Relaxed structures: ZrGe

In ZrGe, every Zr atom was replaced by Sc, Ti or Hf. Each began in the structure of ZrGe, and the atoms and the lattice relaxed within its symmetry.

ZrGe (Cmcm), relaxed in vdW-DF-cx (VASP):
{"group": "Cmcm", "cell": {"a": 3.798, "b": 10.131, "c": 3.872}, "sites": [["Ge", "4c", 0, 0.4109, 0.25], ["Zr", "4c", 0, 0.1423, 0.25]]}

ZrGe (Cmcm), relaxed in r2SCAN+SOC (our DFT code):
{"group": "Cmcm", "cell": {"a": 3.828, "b": 10.146, "c": 3.864}, "sites": [["Ge", "4c", 0, 0.412, 0.25], ["Zr", "4c", 0, 0.1424, 0.25]]}

ZrGe (Cmcm), relaxed in TM (VASP):
{"group": "Cmcm", "cell": {"a": 3.778, "b": 10.098, "c": 3.855}, "sites": [["Ge", "4c", 0, 0.4156, 0.25], ["Zr", "4c", 0, 0.1443, 0.25]]}

ZrGe (Cmcm), relaxed in optB88-vdW (SIESTA):
{"group": "Cmcm", "cell": {"a": 3.848, "b": 10.198, "c": 3.918}, "sites": [["Ge", "4c", 0, 0.4082, 0.25], ["Zr", "4c", 0, 0.14, 0.25]]}

ScGe (Cmcm), relaxed in TM (VASP):
{"group": "Cmcm", "cell": {"a": 3.991, "b": 10.036, "c": 3.731}, "sites": [["Ge", "4c", 0, 0.4096, 0.75], ["Sc", "4c", 0, 0.1367, 0.75]]}

ScGe (Cmcm), relaxed in optB88-vdW (SIESTA):
{"group": "Cmcm", "cell": {"a": 4.007, "b": 10.143, "c": 3.808}, "sites": [["Ge", "4c", 0, 0.4071, 0.75], ["Sc", "4c", 0, 0.1355, 0.75]]}

TiGe (Cmcm), relaxed in r2SCAN+SOC (our DFT code):
{"group": "Cmcm", "cell": {"a": 3.618, "b": 9.574, "c": 3.688}, "sites": [["Ge", "4c", 0, 0.4061, 0.25], ["Ti", "4c", 0, 0.1386, 0.25]]}

TiGe (Cmcm), relaxed in TM (VASP):
{"group": "Cmcm", "cell": {"a": 3.587, "b": 9.563, "c": 3.665}, "sites": [["Ge", "4c", 0, 0.408, 0.25], ["Ti", "4c", 0, 0.1409, 0.25]]}

TiGe (Cmcm), relaxed in optB88-vdW (SIESTA):
{"group": "Cmcm", "cell": {"a": 3.662, "b": 9.647, "c": 3.729}, "sites": [["Ge", "4c", 0, 0.4023, 0.25], ["Ti", "4c", 0, 0.1352, 0.25]]}

HfGe (Cmcm), relaxed in vdW-DF-cx (VASP):
{"group": "Cmcm", "cell": {"a": 3.727, "b": 10.035, "c": 3.867}, "sites": [["Ge", "4c", 0, 0.4096, 0.25], ["Hf", "4c", 0, 0.1426, 0.25]]}

HfGe (Cmcm), relaxed in r2SCAN+SOC (our DFT code):
{"group": "Cmcm", "cell": {"a": 3.751, "b": 10.024, "c": 3.846}, "sites": [["Ge", "4c", 0, 0.4105, 0.25], ["Hf", "4c", 0, 0.1426, 0.25]]}

HfGe (Cmcm), relaxed in TM (VASP):
{"group": "Cmcm", "cell": {"a": 3.715, "b": 9.955, "c": 3.838}, "sites": [["Ge", "4c", 0, 0.4115, 0.25], ["Hf", "4c", 0, 0.1432, 0.25]]}

HfGe (Cmcm), relaxed in HSE06 (our DFT code):
{"group": "Cmcm", "cell": {"a": 3.755, "b": 10.025, "c": 3.858}, "sites": [["Ge", "4c", 0, 0.4109, 0.25], ["Hf", "4c", 0, 0.1429, 0.25]]}

HfGe (Cmcm), relaxed in optB88-vdW (SIESTA):
{"group": "Cmcm", "cell": {"a": 3.769, "b": 10.101, "c": 3.925}, "sites": [["Ge", "4c", 0, 0.4049, 0.25], ["Hf", "4c", 0, 0.1385, 0.25]]}

TiGe (Cmcm), held on the lattice of ZrGe, relaxed in r2SCAN (our DFT code):
{"group": "Cmcm", "cell": {"a": 3.829, "b": 10.144, "c": 3.865}, "sites": [["Ge", "4c", 0, 0.4, 0.25], ["Ti", "4c", 0, 0.1293, 0.25]]}

TiGe (Cmcm), held on the lattice of ZrGe, relaxed in PBEsol (our DFT code):
{"group": "Cmcm", "cell": {"a": 3.783, "b": 10.07, "c": 3.841}, "sites": [["Ge", "4c", 0, 0.4031, 0.25], ["Ti", "4c", 0, 0.1346, 0.25]]}

TiGe (Cmcm), held on the lattice of ZrGe, relaxed in r2SCAN+SOC (our DFT code):
{"group": "Cmcm", "cell": {"a": 3.828, "b": 10.146, "c": 3.865}, "sites": [["Ge", "4c", 0, 0.3999, 0.25], ["Ti", "4c", 0, 0.1291, 0.25]]}

TiGe (Cmcm), held on the lattice of ZrGe, relaxed in TM (VASP):
{"group": "Cmcm", "cell": {"a": 3.797, "b": 10.077, "c": 3.853}, "sites": [["Ge", "4c", 0, 0.4059, 0.25], ["Ti", "4c", 0, 0.1367, 0.25]]}

TiGe (Cmcm), held on the lattice of ZrGe, relaxed in HSE06 (our DFT code):
{"group": "Cmcm", "cell": {"a": 3.815, "b": 10.108, "c": 3.853}, "sites": [["Ge", "4c", 0, 0.3997, 0.25], ["Ti", "4c", 0, 0.1261, 0.25]]}

TiGe (Cmcm), held on the lattice of ZrGe, relaxed in optB88-vdW (SIESTA):
{"group": "Cmcm", "cell": {"a": 3.85, "b": 10.198, "c": 3.916}, "sites": [["Ge", "4c", 0, 0.3964, 0.25], ["Ti", "4c", 0, 0.1269, 0.25]]}
